Relaxed structures: Ir8SnP23

A second Sn atom was put on P sites at different distances from the first, in Sn-doped IrP3. All runs used one cell of 32 atoms, in which the atoms and the lattice relaxed.

Ir8SnP23 (Pm), relaxed in r2SCAN:
{"group": "Pm", "cell": {"a": 8.066, "b": 8.155, "c": 8.07, "beta": 90.3}, "sites": [["Ir", "2c", 0.2466, 0.2516, 0.7494], ["Ir", "2c", 0.2504, 0.2501, 0.25], ["Ir", "2c", 0.7502, 0.2518, 0.2534], ["Ir", "2c", 0.7558, 0.265, 0.7417], ["P", "1a", 0.3312, 0, 0.8661], ["P", "1a", 0.3481, 0, 0.1429], ["P", "1a", 0.637, 0, 0.1641], ["P", "1b", 0.1503, 0.5, 0.3578], ["P", "1b", 0.1515, 0.5, 0.6349], ["P", "1b", 0.8617, 0.5, 0.3557], ["P", "1b", 0.8665, 0.5, 0.6303], ["P", "2c", 0.0005, 0.1386, 0.3537], ["P", "2c", 0.1389, 0.3563, 0.9997], ["P", "2c", 0.3608, 0.1448, 0.5016], ["P", "2c", 0.5006, 0.3615, 0.145], ["P", "2c", 0.5011, 0.3616, 0.8531], ["P", "2c", 0.6405, 0.1476, 0.5023], ["P", "2c", 0.8603, 0.357, 0.9992], ["P", "2c", 0.9989, 0.1405, 0.6433], ["Sn", "1a", 0.6445, 0, 0.8633]]}

Ir8SnP23 (Pm), relaxed in PBEsol:
{"group": "Pm", "cell": {"a": 8.027, "b": 8.125, "c": 8.031, "beta": 90.3}, "sites": [["Ir", "2c", 0.2468, 0.2515, 0.7494], ["Ir", "2c", 0.2506, 0.2501, 0.2499], ["Ir", "2c", 0.7504, 0.252, 0.2532], ["Ir", "2c", 0.7558, 0.2653, 0.7417], ["P", "1a", 0.3301, 0, 0.8653], ["P", "1a", 0.3478, 0, 0.1441], ["P", "1a", 0.6365, 0, 0.1666], ["P", "1b", 0.1506, 0.5, 0.3566], ["P", "1b", 0.152, 0.5, 0.6357], ["P", "1b", 0.8619, 0.5, 0.3542], ["P", "1b", 0.8668, 0.5, 0.6308], ["P", "2c", 0.0007, 0.1395, 0.3537], ["P", "2c", 0.1399, 0.3565, 0.9997], ["P", "2c", 0.3599, 0.1445, 0.5016], ["P", "2c", 0.5007, 0.3606, 0.1445], ["P", "2c", 0.5011, 0.3609, 0.8529], ["P", "2c", 0.6415, 0.1471, 0.5023], ["P", "2c", 0.8591, 0.3571, 0.9994], ["P", "2c", 0.9988, 0.1412, 0.6432], ["Sn", "1a", 0.6439, 0, 0.8639]]}

Ir4SnP11 (Pmm2), close pair, relaxed in r2SCAN:
{"group": "Pmm2", "cell": {"a": 8.072, "b": 8.278, "c": 8.113}, "sites": [["Ir", "4i", 0.2506, 0.2514, 0.7525], ["Ir", "4i", 0.2578, 0.2682, 0.2435], ["P", "2e", 0.138, 0, 0.6759], ["P", "2f", 0.3616, 0.5, 0.8426], ["P", "2f", 0.3642, 0.5, 0.1263], ["P", "2g", 0, 0.3577, 0.8604], ["P", "2g", 0, 0.3606, 0.1384], ["P", "2h", 0.5, 0.1453, 0.6404], ["P", "2h", 0.5, 0.1542, 0.3607], ["P", "4i", 0.1462, 0.3631, 0.4987], ["P", "4i", 0.3548, 0.1406, 0.0007], ["Sn", "2e", 0.166, 0, 0.3645]]}

Ir4SnP11 (Pmm2), close pair, relaxed in PBEsol:
{"group": "Pmm2", "cell": {"a": 8.034, "b": 8.249, "c": 8.069}, "sites": [["Ir", "4i", 0.2421, 0.2684, 0.2434], ["Ir", "4i", 0.2494, 0.2514, 0.7521], ["P", "2e", 0.3612, 0, 0.678], ["P", "2f", 0.1368, 0.5, 0.1257], ["P", "2f", 0.1393, 0.5, 0.8416], ["P", "2g", 0, 0.1447, 0.6409], ["P", "2g", 0, 0.153, 0.3591], ["P", "2h", 0.5, 0.358, 0.8593], ["P", "2h", 0.5, 0.3606, 0.1396], ["P", "4i", 0.1451, 0.1412, 0.0008], ["P", "4i", 0.3539, 0.3624, 0.4986], ["Sn", "2e", 0.3337, 0, 0.3662]]}

Ir4SnP11 (P1), middle pair, relaxed in r2SCAN:
32
Lattice="-8.1105 -0.0249 -0.0237 -0.0248 -8.1571 -0.0209 0.024 0.0209 8.1894" pbc="T T T"
P -5.439 -7.085 -0.021
Sn -2.887 -7.062 -0.006
P -5.387 -4.104 1.098
Sn -2.946 -4.088 1.149
P -0.008 -2.852 1.133
P -0.039 -5.256 1.154
Ir -6.156 -6.136 2.03
Ir -6.102 -2.036 2.022
Ir -1.948 -1.892 2.088
Ir -1.919 -6.168 2.22
P -6.958 -8.168 2.935
P -4.059 -6.973 2.939
P -4.043 -1.147 2.939
P -1.076 -8.144 3.03
P -6.874 -5.186 4.068
P -1.064 -5.14 4.079
P -6.88 -2.93 4.068
P -1.104 -2.88 4.065
P -4.052 -6.974 5.2
P -4.04 -1.178 5.205
P -6.942 -0.008 5.295
P -1.077 0.005 5.331
Ir -1.978 -6.072 5.974
Ir -6.108 -6.12 6.104
Ir -2.017 -2.056 6.079
Ir -6.071 -2.045 6.115
P -2.95 -4.108 6.767
P -5.209 -4.095 6.92
P -0.017 -5.236 7.027
P 0.002 -2.876 7.039
P -2.937 -1.359 8.153
P -5.279 -1.162 8.165

Ir4SnP11 (P1), middle pair, relaxed in PBEsol:
32
Lattice="-8.0653 -0.0255 -0.0236 -0.0253 -8.1286 -0.0172 0.0238 0.0172 8.1543" pbc="T T T"
P -5.415 -7.054 -0.018
Sn -2.873 -7.037 -0.003
P -5.377 -4.092 1.088
Sn -2.933 -4.077 1.14
P -0.007 -2.848 1.139
P -0.041 -5.233 1.157
Ir -6.119 -6.119 2.024
Ir -6.064 -2.03 2.017
Ir -1.937 -1.891 2.082
Ir -1.911 -6.148 2.219
P -4.04 -6.951 2.919
P -4.021 -1.145 2.917
P -6.883 -0.015 2.943
P -1.078 -8.119 3.019
P -1.094 -2.863 4.049
P -6.828 -5.176 4.054
P -1.051 -5.123 4.065
P -6.837 -2.913 4.053
P -4.031 -6.952 5.187
P -4.017 -1.172 5.191
P -6.894 -0.01 5.272
P -1.079 0.001 5.31
Ir -1.968 -6.051 5.947
Ir -6.073 -6.101 6.081
Ir -6.035 -2.04 6.092
Ir -2.004 -2.049 6.055
P -2.928 -4.092 6.735
P -5.191 -4.083 6.894
P -0.02 -5.218 6.993
P 0.002 -2.87 7.004
P -2.917 -1.368 8.123
P -5.246 -1.17 8.132

Ir4SnP11 (P1), far pair, relaxed in r2SCAN:
32
Lattice="-8.1015 -0.0243 -0.0242 -0.0242 -8.1811 -0.0006 0.0245 0.0005 8.1768" pbc="T T T"
Sn -2.912 -7.068 -0.01
P -2.938 -1.337 -0.005
P -8.109 -5.282 1.127
P -8.088 -2.92 1.111
P -2.891 -4.115 1.264
P -5.145 -4.118 1.364
Ir -6.114 -6.158 2.064
Ir -6.075 -2.052 2.053
Ir -2.023 -2.077 2.051
Ir -1.988 -6.074 2.159
P -7.023 -8.201 2.835
P -1.166 -8.18 2.869
P -4.041 -1.189 2.947
P -4.057 -7.008 2.952
P -6.895 -5.229 4.075
P -1.083 -5.154 4.077
P -6.896 -2.937 4.075
P -1.121 -2.916 4.082
P -7.031 -0.026 5.136
P -1.177 -8.178 5.182
P -4.066 -7.023 5.218
P -4.041 -1.182 5.215
Ir -1.951 -6.084 5.996
Ir -6.188 -6.277 6.059
Ir -1.981 -2.056 6.114
Ir -6.123 -1.946 6.065
P -8.092 -5.294 6.99
Sn -5.155 -4.13 6.987
P -2.707 -4.113 7.029
P -8.064 -2.895 7.008
P -5.439 -7.107 8.144
P -5.267 -1.183 8.151

Ir4SnP11 (P1), far pair, relaxed in PBEsol:
32
Lattice="-8.0565 -0.0258 -0.0258 -0.0257 -8.1475 -0.0001 0.0261 0.0001 8.1429" pbc="T T T"
P -2.93 -1.35 -0.006
P -8.064 -5.26 1.125
P -8.041 -2.912 1.112
P -2.863 -4.098 1.256
P -5.121 -4.102 1.365
Ir -2.01 -2.067 2.043
Ir -6.039 -2.045 2.042
Ir -6.079 -6.135 2.052
Ir -1.977 -6.05 2.151
P -6.952 -0.022 2.819
P -1.171 -8.148 2.856
P -4.032 -6.979 2.932
P -4.017 -1.18 2.927
P -6.853 -5.213 4.057
P -1.078 -5.137 4.059
P -6.855 -2.92 4.057
P -1.115 -2.893 4.064
P -6.987 -0.029 5.111
P -1.186 -8.145 5.161
P -4.04 -6.992 5.205
P -4.015 -1.174 5.201
Ir -6.153 -6.255 6.031
Ir -1.945 -6.06 5.967
Ir -6.086 -1.937 6.038
Ir -1.97 -2.043 6.087
P 0.006 -5.244 6.978
Sn -5.122 -4.117 6.965
P -2.67 -4.094 7.011
P -8.018 -2.888 6.97
P -5.423 -7.077 8.108
Sn -2.882 -7.043 8.132
P -5.241 -1.19 8.115
